Relaxed structures from a DFT study of Nb on In's site in InAs (F-43m)

They can include metastable forms and reference structures, such as a clean host or a free molecule. Learned potentials proposed many of the starting structures, and made any amorphous part.

A periodic cell (As27In26Nb, charge -2, net moment 2 μB), relaxed in HSE06:
54
Lattice="9.1235 0 -9.1235 0 9.1235 -9.1235 9.1235 9.1235 0" pbc="T T T"
In 12.196 12.188 -18.229
As 16.971 16.751 -16.984
As 10.666 10.669 -16.716
As 13.693 13.733 -16.719
In 15.356 18.083 -15.358
In 12.168 9.139 -15.215
In 9.158 12.187 -15.185
In 15.202 12.187 -15.208
In 12.223 15.267 -15.159
As 7.592 10.626 -13.752
As 10.641 7.598 -13.711
As 13.688 10.651 -13.695
As 10.67 13.731 -13.688
As 16.722 13.734 -13.704
As 13.7 16.869 -13.686
In 12.169 6.101 -12.165
In 9.119 9.146 -12.199
In 15.215 9.145 -12.169
In 6.064 12.102 -12.199
In 12.177 12.185 -12.178
In 18.226 12.191 -12.192
In 15.169 15.261 -12.216
In 9.14 15.206 -12.125
In 12.026 18.097 -12.046
As 7.6 7.619 -10.658
As 4.509 10.627 -10.672
As 10.657 10.642 -10.658
As 16.74 10.646 -10.658
As 7.577 13.638 -10.686
As 13.691 13.726 -10.66
As 10.648 4.572 -10.648
As 13.71 7.603 -10.643
As 10.414 16.753 -10.43
In 15.205 12.179 -9.158
Nb 9.149 0.175 -9.125
In 9.135 6.11 -9.123
In 6.059 9.147 -9.141
In 12.202 9.15 -9.117
In 9.126 12.174 -9.135
In 6.139 15.206 -9.123
In 12.117 15.215 -9.148
As 7.614 4.568 -7.61
As 4.549 7.597 -7.62
As 10.664 7.625 -7.594
As 7.599 10.645 -7.605
As 13.755 10.633 -7.594
As 10.679 13.642 -7.59
In 9.123 15.214 -6.151
In 6.095 6.101 -6.092
In 9.138 9.151 -6.06
In 12.198 12.113 -6.072
As 4.568 4.564 -4.57
As 7.616 7.602 -4.551
As 10.664 10.642 -4.518

A periodic cell (As27In26Nb, charge -4), relaxed in HSE06:
54
Lattice="9.1235 0 -9.1235 0 9.1235 -9.1235 9.1235 9.1235 0" pbc="T T T"
In 12.191 12.175 -18.194
As 16.994 16.829 -17.031
As 10.651 10.652 -16.704
As 13.701 13.719 -16.701
In 15.361 18.058 -15.372
In 9.162 12.182 -15.174
In 15.185 12.156 -15.188
In 12.237 15.256 -15.139
As 10.604 7.555 -13.725
As 7.578 10.616 -13.746
As 13.672 10.607 -13.696
As 10.676 13.719 -13.674
As 16.704 13.717 -13.699
As 13.691 16.9 -13.679
In 12.147 6.085 -12.165
In 9.111 9.129 -12.205
In 6.048 12.084 -12.181
In 18.177 12.144 -12.192
In 12.183 12.159 -12.185
In 15.136 15.244 -12.232
In 9.147 15.194 -12.11
In 11.976 18.05 -12.023
As 10.632 4.536 -10.653
As 7.583 7.598 -10.66
As 4.478 10.605 -10.668
As 10.654 10.615 -10.655
As 7.567 13.619 -10.674
As 13.668 13.722 -10.66
As 13.708 7.56 -10.633
As 16.748 10.578 -10.637
As 10.296 16.829 -10.401
In 15.186 12.139 -9.21
In 12.031 15.227 -9.224
Nb 9.14 0.23 -9.102
In 9.121 6.08 -9.124
In 6.032 9.128 -9.136
In 12.207 9.122 -9.117
In 9.12 12.151 -9.127
In 6.161 15.207 -9.079
As 4.502 7.558 -7.65
As 7.585 4.537 -7.619
As 10.659 7.594 -7.591
As 7.587 10.614 -7.599
As 13.748 10.618 -7.595
As 10.663 13.638 -7.592
In 9.048 15.209 -6.193
In 6.062 6.083 -6.114
In 3.019 9.103 -6.095
In 12.171 12.092 -6.088
In 9.128 9.122 -6.048
As 4.548 4.537 -4.572
As 7.601 7.558 -4.558
As 10.654 10.623 -4.517
In 6.086 9.111 -3.044

A periodic cell (As27In26Nb, charge -3, net moment 1 μB), relaxed in HSE06:
54
Lattice="9.1235 0 -9.1235 0 9.1235 -9.1235 9.1235 9.1235 0" pbc="T T T"
In 12.202 12.174 -18.216
As 16.997 16.776 -17.006
As 10.671 10.671 -16.689
As 13.697 13.728 -16.712
In 15.368 18.072 -15.369
In 9.164 12.193 -15.16
In 15.191 12.174 -15.201
In 12.233 15.265 -15.153
As 10.631 7.58 -13.709
As 7.59 10.62 -13.747
As 13.684 10.632 -13.696
As 10.68 13.74 -13.674
As 16.713 13.724 -13.7
As 13.7 16.886 -13.684
In 12.169 6.095 -12.159
In 9.124 9.146 -12.195
In 6.058 12.09 -12.188
In 12.186 12.177 -12.186
In 18.217 12.175 -12.192
In 15.16 15.257 -12.223
In 9.143 15.212 -12.111
In 11.993 18.058 -12.025
As 7.599 7.61 -10.66
As 4.495 10.609 -10.672
As 10.66 10.642 -10.656
As 7.572 13.635 -10.682
As 13.687 13.726 -10.661
As 10.648 4.554 -10.645
As 13.714 7.593 -10.636
As 16.743 10.627 -10.649
As 10.355 16.782 -10.379
In 15.198 12.171 -9.167
In 12.091 15.214 -9.163
Nb 9.148 0.227 -9.099
In 9.137 6.101 -9.122
In 6.055 9.142 -9.14
In 12.204 9.147 -9.118
In 9.121 12.17 -9.133
In 6.146 15.209 -9.108
As 7.614 4.555 -7.609
As 4.54 7.58 -7.631
As 10.668 7.617 -7.593
As 7.596 10.637 -7.604
As 13.755 10.629 -7.592
As 10.673 13.637 -7.584
In 9.103 15.211 -6.156
In 6.093 6.095 -6.095
In 3.044 9.116 -6.088
In 9.136 9.145 -6.059
In 12.191 12.102 -6.069
As 4.566 4.554 -4.568
As 7.619 7.591 -4.55
As 10.663 10.629 -4.511
In 6.092 9.136 -3.048

A periodic cell (As27In26Nb, charge -1, net moment 3 μB), relaxed in HSE06:
54
Lattice="9.1235 0 -9.1235 0 9.1235 -9.1235 9.1235 9.1235 0" pbc="T T T"
In 12.158 12.147 -18.22
In 15.223 15.226 -18.228
As 16.798 16.782 -16.808
As 10.642 10.599 -16.723
As 13.683 13.686 -16.733
In 12.171 9.13 -15.196
In 9.149 12.148 -15.208
In 15.196 12.173 -15.198
In 12.173 15.2 -15.199
In 18.223 15.233 -15.225
In 15.238 18.22 -15.238
As 10.642 7.598 -13.686
As 7.599 10.64 -13.692
As 13.683 10.645 -13.687
As 10.642 13.686 -13.687
As 16.732 13.688 -13.684
As 13.684 16.746 -13.685
In 12.158 6.083 -12.155
In 9.126 9.127 -12.167
In 15.2 9.133 -12.171
In 18.22 12.144 -12.154
In 6.086 12.162 -12.16
In 12.173 12.173 -12.172
In 15.198 15.203 -12.169
In 9.145 15.224 -12.15
In 12.131 18.22 -12.132
As 10.642 4.542 -10.643
As 7.602 7.598 -10.644
As 13.689 7.599 -10.645
As 4.553 10.64 -10.647
As 10.647 10.649 -10.644
As 16.74 10.577 -10.633
As 7.6 13.695 -10.648
As 13.686 13.687 -10.633
As 10.562 16.781 -10.574
Nb 9.134 0.064 -9.115
In 9.125 6.071 -9.121
In 6.078 9.127 -9.12
In 12.171 9.125 -9.123
In 15.219 12.142 -9.148
In 9.124 12.181 -9.122
In 12.142 15.233 -9.143
As 7.604 4.542 -7.603
As 4.559 7.598 -7.602
As 10.645 7.598 -7.601
As 7.602 10.649 -7.6
As 13.692 10.643 -7.599
As 10.646 13.697 -7.599
In 3.04 3.043 -6.083
In 6.091 6.083 -6.087
In 9.123 9.126 -6.074
As 4.562 4.562 -4.56
As 7.603 7.598 -4.558
As 10.647 10.643 -4.554

A periodic cell (As27In26Nb, charge +2), relaxed in DD-RSH-CAM:
54
Lattice="9.1235 0 -9.1235 0 9.1235 -9.1235 9.1235 9.1235 0" pbc="T T T"
As 10.509 10.538 -16.872
As 16.769 16.79 -16.768
As 13.679 13.68 -16.719
As 10.645 7.614 -13.675
As 7.615 10.636 -13.667
As 13.685 10.672 -13.685
As 10.652 13.681 -13.691
As 16.721 13.681 -13.678
As 13.685 16.72 -13.684
In 6.092 6.094 -12.153
In 9.13 9.121 -12.144
In 12.152 12.165 -12.148
As 10.637 4.582 -10.638
As 7.604 7.606 -10.643
As 13.675 7.614 -10.644
As 4.583 10.636 -10.634
As 10.643 10.645 -10.643
As 7.613 13.674 -10.635
As 13.691 13.682 -10.648
As 10.61 16.791 -10.592
As 16.847 10.559 -10.512
In 6.068 3.061 -9.068
In 3.064 6.069 -9.074
In 9.124 6.105 -9.123
In 6.104 9.121 -9.116
In 12.144 9.12 -9.129
In 9.123 12.146 -9.122
Nb 9.113 18.164 -9.132
As 7.609 4.582 -7.608
As 4.574 7.614 -7.6
As 10.642 7.605 -7.604
As 7.604 10.644 -7.602
As 13.663 10.634 -7.612
As 10.633 13.672 -7.61
In 6.061 0.058 -6.059
In 3.042 3.052 -6.077
In 9.077 3.06 -6.07
In 0.041 6.071 -6.058
In 6.075 6.084 -6.069
In 12.157 6.096 -6.091
In 3.05 9.107 -6.073
In 9.117 9.119 -6.1
In 6.098 12.165 -6.094
As 4.561 4.557 -4.561
As 7.603 7.613 -4.568
As 10.632 10.635 -4.58
In 3.065 0.058 -3.062
In 0.049 3.059 -3.051
In 9.089 6.072 -3.059
In 6.084 3.054 -3.042
In 3.052 6.085 -3.05
In 6.075 9.11 -3.047
In 3.056 3.061 -0.052
In 6.062 6.07 -0.04

A periodic cell (As27In26Nb, net moment 2 μB), relaxed in DD-RSH-CAM:
54
Lattice="9.1235 0 -9.1235 0 9.1235 -9.1235 9.1235 9.1235 0" pbc="T T T"
As 10.583 10.592 -16.789
As 13.677 13.676 -16.725
As 16.747 16.747 -16.75
In 9.126 6.088 -15.195
In 12.163 9.148 -15.207
As 10.651 7.611 -13.683
As 7.601 10.646 -13.683
As 13.688 10.669 -13.682
As 10.647 13.674 -13.695
As 16.726 13.681 -13.676
As 13.684 16.729 -13.685
In 9.126 3.037 -12.152
In 6.084 6.087 -12.161
In 9.123 9.127 -12.165
In 15.21 9.14 -12.16
In 12.16 12.172 -12.153
As 10.646 4.568 -10.647
As 7.604 7.605 -10.642
As 13.683 7.607 -10.647
As 4.566 10.647 -10.644
As 10.641 10.643 -10.641
As 16.782 10.598 -10.584
As 7.605 13.684 -10.644
As 13.692 13.681 -10.641
As 10.622 16.747 -10.619
In 6.091 3.036 -9.117
In 12.153 3.036 -9.126
In 3.05 6.089 -9.115
In 9.123 6.084 -9.123
In 15.199 6.08 -9.125
In 6.083 9.127 -9.122
In 12.164 9.125 -9.122
In 9.126 12.17 -9.12
Nb 9.118 18.187 -9.127
As 7.6 4.567 -7.601
As 4.566 7.611 -7.594
As 10.641 7.603 -7.605
As 7.606 10.643 -7.604
As 13.678 10.646 -7.602
As 10.643 13.688 -7.601
In 6.082 0.009 -6.083
In 9.121 3.035 -6.095
In 3.041 3.05 -6.08
In 6.082 6.088 -6.077
In 12.164 6.086 -6.084
In 9.125 9.126 -6.079
In 6.092 12.172 -6.087
As 4.562 4.563 -4.561
As 7.601 7.606 -4.561
As 10.644 10.646 -4.563
In 3.041 0.009 -3.037
In 6.084 3.049 -3.04
In 3.045 6.088 -3.043
In 9.128 6.079 -3.049

A periodic cell (As27In26Nb, charge +1, net moment 1 μB), relaxed in DD-RSH-CAM:
54
Lattice="9.1235 0 -9.1235 0 9.1235 -9.1235 9.1235 9.1235 0" pbc="T T T"
As 10.565 10.554 -16.829
As 16.729 16.765 -16.775
As 13.664 13.67 -16.726
In 12.163 9.12 -15.201
As 10.643 7.611 -13.674
As 7.613 10.641 -13.67
As 13.682 10.666 -13.687
As 10.652 13.68 -13.688
As 16.72 13.68 -13.68
As 13.686 16.728 -13.685
In 6.088 6.091 -12.157
In 9.129 9.125 -12.147
In 12.163 12.168 -12.149
As 10.638 4.577 -10.643
As 7.603 7.605 -10.642
As 13.675 7.613 -10.647
As 4.578 10.648 -10.643
As 10.646 10.648 -10.639
As 16.797 10.568 -10.553
As 7.612 13.685 -10.638
As 13.703 13.674 -10.639
As 10.649 16.773 -10.588
In 6.093 3.041 -9.09
In 3.071 6.07 -9.092
In 9.124 6.098 -9.122
In 6.092 9.126 -9.123
In 12.158 9.126 -9.121
In 9.124 12.158 -9.121
Nb 9.114 18.17 -9.129
As 7.61 4.577 -7.601
As 4.575 7.613 -7.595
As 10.645 7.605 -7.602
As 7.601 10.647 -7.604
As 13.67 10.648 -7.602
As 10.636 13.683 -7.607
In 6.072 0.039 -6.069
In 9.101 3.044 -6.081
In 3.036 3.057 -6.074
In 0.021 6.084 -6.07
In 6.08 6.084 -6.072
In 12.162 6.091 -6.086
In 9.12 9.123 -6.095
In 6.087 12.168 -6.093
As 4.562 4.562 -4.56
As 7.605 7.611 -4.566
As 10.634 10.64 -4.574
In 3.057 0.04 -3.052
In 0.028 3.047 -3.041
In 6.09 3.058 -3.045
In 3.048 6.085 -3.045
In 9.111 6.087 -3.046
In 6.08 9.124 -3.047
In 3.029 3.038 -0.029
In 6.054 6.065 -0.023

A periodic cell (As27In26Nb, charge -2, net moment 2 μB), relaxed in DD-RSH-CAM:
54
Lattice="9.1235 0 -9.1235 0 9.1235 -9.1235 9.1235 9.1235 0" pbc="T T T"
In 12.196 12.187 -18.229
As 16.976 16.752 -16.991
As 10.666 10.668 -16.716
As 13.692 13.735 -16.718
In 15.361 18.079 -15.363
In 12.167 9.138 -15.216
In 9.159 12.187 -15.185
In 15.202 12.187 -15.208
In 12.224 15.271 -15.158
As 7.59 10.623 -13.756
As 10.639 7.597 -13.711
As 13.688 10.65 -13.695
As 10.671 13.733 -13.689
As 16.721 13.736 -13.704
As 13.701 16.878 -13.686
In 12.168 6.103 -12.164
In 9.118 9.146 -12.2
In 15.215 9.145 -12.168
In 6.062 12.099 -12.202
In 12.176 12.185 -12.177
In 18.225 12.191 -12.191
In 15.168 15.264 -12.217
In 9.141 15.205 -12.123
In 12.021 18.093 -12.042
As 7.601 7.619 -10.658
As 4.505 10.624 -10.674
As 10.656 10.641 -10.657
As 16.741 10.643 -10.657
As 7.574 13.637 -10.689
As 13.692 13.727 -10.661
As 10.648 4.571 -10.648
As 13.712 7.602 -10.641
As 10.408 16.755 -10.425
In 15.206 12.178 -9.159
In 12.115 15.215 -9.15
Nb 9.15 0.185 -9.123
In 9.135 6.109 -9.123
In 6.058 9.147 -9.142
In 12.203 9.151 -9.116
In 9.126 12.176 -9.135
In 6.141 15.205 -9.122
As 7.613 4.567 -7.61
As 4.548 7.596 -7.622
As 10.664 7.625 -7.594
As 7.599 10.645 -7.605
As 13.759 10.63 -7.592
As 10.681 13.641 -7.588
In 9.121 15.215 -6.153
In 6.095 6.102 -6.093
In 9.138 9.151 -6.059
In 12.201 12.11 -6.07
As 4.568 4.567 -4.57
As 7.617 7.602 -4.549
As 10.666 10.64 -4.514

A periodic cell (As27In26Nb, charge -4), relaxed in DD-RSH-CAM:
54
Lattice="9.1235 0 -9.1235 0 9.1235 -9.1235 9.1235 9.1235 0" pbc="T T T"
In 12.19 12.174 -18.193
As 17 16.833 -17.038
As 10.651 10.651 -16.704
As 13.702 13.721 -16.701
In 15.365 18.053 -15.376
In 9.163 12.182 -15.173
In 15.185 12.155 -15.188
In 12.239 15.259 -15.138
As 7.575 10.614 -13.751
As 10.601 7.553 -13.726
As 13.671 10.607 -13.697
As 10.678 13.721 -13.674
As 16.704 13.719 -13.698
As 13.691 16.909 -13.679
In 12.146 6.086 -12.164
In 9.111 9.129 -12.207
In 6.045 12.08 -12.183
In 18.174 12.142 -12.19
In 12.182 12.159 -12.184
In 15.135 15.247 -12.232
In 9.149 15.195 -12.108
In 11.971 18.044 -12.019
As 10.632 4.534 -10.655
As 7.583 7.599 -10.66
As 4.472 10.602 -10.671
As 10.653 10.614 -10.654
As 7.564 13.619 -10.676
As 13.668 13.724 -10.659
As 13.711 7.559 -10.632
As 16.751 10.571 -10.634
As 10.289 16.833 -10.397
In 15.188 12.136 -9.213
In 12.027 15.23 -9.229
Nb 9.144 0.24 -9.098
In 9.121 6.078 -9.124
In 6.03 9.128 -9.137
In 12.21 9.123 -9.115
In 9.121 12.154 -9.127
In 6.164 15.208 -9.076
As 4.5 7.556 -7.654
As 7.584 4.534 -7.619
As 10.659 7.595 -7.591
As 7.588 10.613 -7.6
As 13.754 10.616 -7.592
As 10.667 13.64 -7.59
In 9.044 15.21 -6.196
In 6.062 6.084 -6.115
In 3.018 9.101 -6.096
In 12.174 12.09 -6.086
In 9.129 9.122 -6.045
As 4.548 4.539 -4.572
As 7.602 7.556 -4.556
As 10.657 10.621 -4.512
In 6.086 9.111 -3.044

A periodic cell (As27In26Nb, charge -3, net moment 1 μB), relaxed in DD-RSH-CAM:
54
Lattice="9.1235 0 -9.1235 0 9.1235 -9.1235 9.1235 9.1235 0" pbc="T T T"
In 12.202 12.173 -18.215
As 17.002 16.778 -17.013
As 10.671 10.671 -16.687
As 13.696 13.73 -16.712
In 15.373 18.066 -15.374
In 9.165 12.193 -15.159
In 15.192 12.174 -15.201
In 12.235 15.268 -15.152
As 7.587 10.618 -13.752
As 10.628 7.579 -13.709
As 13.683 10.631 -13.697
As 10.682 13.742 -13.674
As 16.712 13.726 -13.699
As 13.7 16.896 -13.684
In 12.169 6.096 -12.158
In 9.123 9.146 -12.197
In 6.055 12.086 -12.191
In 12.185 12.176 -12.186
In 18.215 12.174 -12.191
In 15.158 15.26 -12.225
In 9.145 15.212 -12.109
In 11.988 18.052 -12.02
As 7.599 7.61 -10.66
As 4.489 10.605 -10.676
As 10.659 10.642 -10.655
As 7.569 13.634 -10.686
As 13.687 13.728 -10.661
As 10.648 4.552 -10.645
As 13.716 7.593 -10.634
As 16.744 10.623 -10.648
As 10.348 16.784 -10.374
In 15.2 12.17 -9.169
In 12.088 15.214 -9.166
Nb 9.15 0.238 -9.096
In 9.137 6.1 -9.122
In 6.053 9.142 -9.141
In 12.206 9.148 -9.117
In 9.121 12.173 -9.133
In 6.148 15.209 -9.107
As 7.614 4.553 -7.609
As 4.539 7.578 -7.634
As 10.668 7.617 -7.592
As 7.597 10.637 -7.604
As 13.76 10.627 -7.589
As 10.676 13.637 -7.581
In 9.1 15.211 -6.159
In 6.094 6.097 -6.096
In 3.044 9.114 -6.089
In 9.138 9.146 -6.058
In 12.193 12.099 -6.066
As 4.567 4.556 -4.568
As 7.621 7.59 -4.549
As 10.665 10.627 -4.506
In 6.092 9.136 -3.048

A periodic cell (As27In26Nb, charge -1, net moment 3 μB), relaxed in DD-RSH-CAM:
54
Lattice="9.1235 0 -9.1235 0 9.1235 -9.1235 9.1235 9.1235 0" pbc="T T T"
In 12.157 12.145 -18.219
In 15.224 15.227 -18.227
As 16.801 16.784 -16.812
As 10.64 10.595 -16.725
As 13.683 13.687 -16.734
In 12.17 9.131 -15.197
In 9.15 12.147 -15.209
In 15.196 12.173 -15.198
In 12.173 15.2 -15.199
In 18.222 15.235 -15.226
In 15.24 18.218 -15.24
As 10.642 7.598 -13.687
As 7.598 10.64 -13.693
As 13.682 10.645 -13.687
As 10.641 13.686 -13.688
As 16.733 13.688 -13.684
As 13.684 16.748 -13.685
In 12.158 6.083 -12.155
In 9.126 9.127 -12.168
In 15.201 9.134 -12.171
In 18.218 12.142 -12.152
In 6.086 12.162 -12.16
In 12.172 12.173 -12.172
In 15.198 15.203 -12.169
In 9.146 15.226 -12.149
In 12.129 18.218 -12.131
As 10.642 4.541 -10.644
As 7.602 7.598 -10.643
As 13.69 7.599 -10.645
As 4.552 10.64 -10.648
As 10.646 10.65 -10.643
As 16.743 10.572 -10.629
As 7.6 13.696 -10.648
As 13.686 13.687 -10.631
As 10.558 16.783 -10.57
In 15.221 12.14 -9.15
Nb 9.135 0.065 -9.114
In 9.125 6.069 -9.121
In 6.078 9.127 -9.12
In 12.172 9.125 -9.123
In 9.124 12.181 -9.122
In 12.141 15.235 -9.144
As 7.604 4.541 -7.603
As 4.558 7.598 -7.602
As 10.645 7.598 -7.601
As 7.602 10.65 -7.6
As 13.693 10.643 -7.599
As 10.646 13.698 -7.598
In 3.04 3.043 -6.083
In 6.091 6.083 -6.088
In 9.123 9.126 -6.074
As 4.563 4.562 -4.56
As 7.603 7.598 -4.557
As 10.647 10.644 -4.553
